Relaxed structures: CuBrI

In CuBrI, one Br atom in 8 was replaced by S, Se or Te. All runs used one cell of 24 atoms, in which the atoms and the lattice relaxed.

CuBrI (P-4m2), relaxed in PBE+D3(BJ) (GPAW):
{"group": "P-4m2", "cell": {"a": 3.816, "c": 11.708}, "sites": [["Br", "2g", 0, 0.5, 0.1236], ["Cu", "1a", 0, 0, 0], ["Cu", "1c", 0.5, 0.5, 0.5], ["I", "2g", 0, 0.5, 0.6436]]}

S substituting for Br in CuBrI (P-4m2), 1 in 8, relaxed in PBE+D3(BJ) (GPAW):
24
Lattice="0 7.5595 0 -7.6523 0 0 3.8262 3.7798 11.4956" pbc="T T T"
Cu -5.739 1.685 0.132
Cu -5.739 5.875 0.132
Br -5.739 3.78 1.4
Br -1.913 7.56 1.427
Br -1.913 3.78 1.464
S -5.739 7.56 1.482
I -3.86 1.876 4.02
I 0.034 1.876 4.02
I -3.86 5.684 4.02
I 0.034 5.684 4.02
Cu -3.849 3.78 5.703
Cu 0.023 3.78 5.703
Cu -3.838 7.56 5.733
Cu 0.012 7.56 5.733
I -1.913 3.78 7.346
I 1.913 3.78 7.406
I -1.913 7.56 7.39
I 1.913 7.56 7.428
Br -3.78 5.67 10.109
Br -0.046 5.67 10.109
Br -3.78 9.449 10.109
Br -0.046 9.449 10.109
Cu 1.913 5.685 11.476
Cu 1.913 9.434 11.476

Se substituting for Br in CuBrI (P-4m2), 1 in 8, relaxed in PBE+D3(BJ) (GPAW) (doubtful):
24
Lattice="0 7.5848 0 -7.686 0 0 3.843 3.7924 11.4754" pbc="T T T"
Cu -5.765 1.762 0.099
Cu -5.765 5.823 0.099
Br -5.765 3.792 1.433
Br -1.922 7.585 1.414
Br -1.922 3.792 1.451
Se -5.765 7.585 1.588
I -3.864 1.88 4.013
I 0.021 1.88 4.013
I -3.864 5.705 4.013
I 0.021 5.705 4.013
Cu -3.879 3.792 5.691
Cu 0.036 3.792 5.691
Cu -3.854 7.585 5.727
Cu 0.011 7.585 5.727
I -1.922 3.792 7.308
I 1.922 3.792 7.393
I -1.922 7.585 7.377
I 1.922 7.585 7.413
Br -3.802 5.676 10.084
Br -0.041 5.676 10.084
Br -3.802 9.494 10.084
Br -0.041 9.494 10.084
Cu 1.922 5.707 11.451
Cu 1.922 9.463 11.451

Te substituting for Br in CuBrI (P-4m2), 1 in 8, relaxed in PBE+D3(BJ) (GPAW):
24
Lattice="0 7.6663 0 -7.7769 0 0 3.8885 3.8332 11.3331" pbc="T T T"
Cu -5.833 1.897 0.068
Cu -5.833 5.769 0.068
Br -1.944 3.833 1.422
Br -1.944 7.666 1.387
Br -5.833 3.833 1.496
Te -5.833 7.666 1.726
I -3.887 1.883 3.946
I -0.001 1.883 3.946
I -3.887 5.783 3.946
I -0.001 5.783 3.946
Cu -3.971 3.833 5.59
Cu 0.083 3.833 5.59
Cu -3.898 7.666 5.676
Cu 0.009 7.666 5.676
I -1.944 3.833 7.123
I 1.944 3.833 7.306
I -1.944 7.666 7.297
I 1.944 7.666 7.334
Br -3.845 5.699 9.961
Br -0.043 5.699 9.961
Br -3.845 9.633 9.961
Br -0.043 9.633 9.961
Cu 1.944 5.777 11.304
Cu 1.944 9.556 11.304
